Relaxed structures: HfTaAlC

One point defect at a time was put into HfTaAlC: C vacancy (next to 6 Ta); Ta-on-Al antisite. The perfect cell has 32 atoms. Its lattice was held, and the atoms relaxed.

HfTaAlC (P-3m1), relaxed in r2SCAN (VASP):
{"group": "P-3m1", "cell": {"a": 3.169, "c": 14.105}, "sites": [["Al", "2d", "1/3", "2/3", 0.7431], ["C", "1a", 0, 0, 0], ["C", "1b", 0, 0, 0.5], ["Hf", "2d", "1/3", "2/3", 0.0905], ["Ta", "2d", "1/3", "2/3", 0.4133]]}

A neutral C vacancy (next to 6 Ta) in HfTaAlC (P-3m1), 32-atom cell, relaxed in r2SCAN (VASP):
{"group": "P-3m1", "cell": {"a": 6.338, "c": 14.105}, "sites": [["Al", "2d", "1/3", "2/3", 0.2588], ["Al", "6i", 0.1664, 0.3328, 0.7432], ["C", "1a", 0, 0, 0], ["C", "3e", 0, 0.5, 0], ["C", "3f", 0, 0.5, 0.5], ["Hf", "2d", "1/3", "2/3", 0.9101], ["Hf", "6i", 0.1667, 0.3334, 0.091], ["Ta", "2d", "1/3", "2/3", 0.5851], ["Ta", "6i", 0.1661, 0.3322, 0.4135]]}

A neutral C vacancy (next to 6 Ta) in HfTaAlC (P-3m1), 32-atom cell, relaxed in PBE (VASP):
{"group": "P-3m1", "cell": {"a": 6.372, "c": 14.143}, "sites": [["Al", "2d", "1/3", "2/3", 0.259], ["Al", "6i", 0.1664, 0.3328, 0.743], ["C", "1a", 0, 0, 0], ["C", "3e", 0, 0.5, 0], ["C", "3f", 0, 0.5, 0.5], ["Hf", "2d", "1/3", "2/3", 0.9101], ["Hf", "6i", 0.1667, 0.3334, 0.0909], ["Ta", "2d", "1/3", "2/3", 0.5846], ["Ta", "6i", 0.1661, 0.3323, 0.4139]]}

A neutral Ta-on-Al antisite in HfTaAlC (P-3m1), 32-atom cell, relaxed in r2SCAN (VASP):
{"group": "P3m1", "cell": {"a": 6.338, "c": 14.105}, "sites": [["Al", "1c", "2/3", "1/3", 0.2568], ["Al", "3d", 0.0119, 0.506, 0.743], ["Al", "3d", 0.1656, 0.3312, 0.2569], ["C", "1b", "1/3", "2/3", 0.0038], ["C", "1b", "1/3", "2/3", 0.4964], ["C", "3d", 0.3352, 0.1676, 0.0024], ["C", "3d", 0.3365, 0.1682, 0.4984], ["Hf", "1a", 0, 0, 0.0926], ["Hf", "1c", "2/3", "1/3", 0.9078], ["Hf", "3d", 0.1663, 0.3327, 0.912], ["Hf", "3d", 0.5006, 0.0012, 0.0926], ["Ta", "1a", 0, 0, 0.4126], ["Ta", "1a", 0, 0, 0.74], ["Ta", "1c", "2/3", "1/3", 0.5862], ["Ta", "3d", 0.1658, 0.3316, 0.5842], ["Ta", "3d", 0.5008, 0.0017, 0.4116]]}

A neutral Ta-on-Al antisite in HfTaAlC (P-3m1), 32-atom cell, relaxed in PBE (VASP):
{"group": "P3m1", "cell": {"a": 6.372, "c": 14.143}, "sites": [["Al", "1c", "2/3", "1/3", 0.2571], ["Al", "3d", 0.0085, 0.5042, 0.7425], ["Al", "3d", 0.166, 0.3319, 0.2573], ["C", "1b", "1/3", "2/3", 0.0034], ["C", "1b", "1/3", "2/3", 0.4969], ["C", "3d", 0.3349, 0.1675, 0.0024], ["C", "3d", 0.3361, 0.168, 0.4984], ["Hf", "1a", 0, 0, 0.0925], ["Hf", "1c", "2/3", "1/3", 0.9082], ["Hf", "3d", 0.1663, 0.3326, 0.9116], ["Hf", "3d", 0.5005, 0.001, 0.0924], ["Ta", "1a", 0, 0, 0.4132], ["Ta", "1a", 0, 0, 0.7403], ["Ta", "1c", "2/3", "1/3", 0.5852], ["Ta", "3d", 0.1657, 0.3313, 0.584], ["Ta", "3d", 0.5008, 0.0015, 0.4125]]}
